Orthorhombic Pb3CdSeTe3 from first principles

The starting structure is that of PbTe (Fm-3m), with 1/4 of the Pb replaced by Cd and 1/4 of the Te replaced by Se in one ordered arrangement.

Method
Structure relaxed by PBEsol in the program VASP. Relaxed separately: the machine-learned potential PET-OMat-S, r2SCAN (VASP) and LDA (GPAW).

Computing times, on virtual CPUs of a shared server
Method | k-points | One run
PBEsol (VASP) | 6×4×3 | not given
LDA (GPAW) | 6×4×3 | 2 min on 2 CPUs
r2SCAN (VASP) | 6×4×3 | not given
PET-OMat-S | n/a | under 1 s on 1 CPU
One run is the wall time to compute the 8-atom cell from scratch, at fixed geometry with those k-points, plus any analysis of its bands, orbitals and charges, which differs between methods.

Structure
The crystal is orthorhombic (Pmmm). Its primitive cell in fractional coordinates:
a, b, c = 4.413, 6.305, 8.784 Å; α, β, γ = 90°, 90°, 90°
Se 0 0 0
Cd 0 0.5 0.5
Te 0.5 0.5 0.7324
Te 0 0 0.5
Te 0.5 0.5 0.2676
Pb 0 0.5 0
Pb 0.5 0 0.7607
Pb 0.5 0 0.2393

Cd has 6 Te at 3.01 to 3.15 Å.

Properties
Method | Formation energy (eV/atom) | Volume per atom (Å³) | Bulk modulus (GPa) | Highest TO phonon at Γ (cm⁻¹)
PBEsol | −0.367 | 30.55 | 49 | 126
PET-OMat-S | −0.409 | 32.40 | 41 | 120
r2SCAN | −0.514 | 31.70 | n/a | n/a
LDA | n/a | 29.37 | n/a | n/a

It has no band gap in PBEsol. The tight-binding model GFN1-xTB disagrees on the bulk modulus, giving 80 GPa.

Stability
At 0 K, PBEsol finds it unstable, with imaginary vibration at the zone centre (down to 33i cm⁻¹).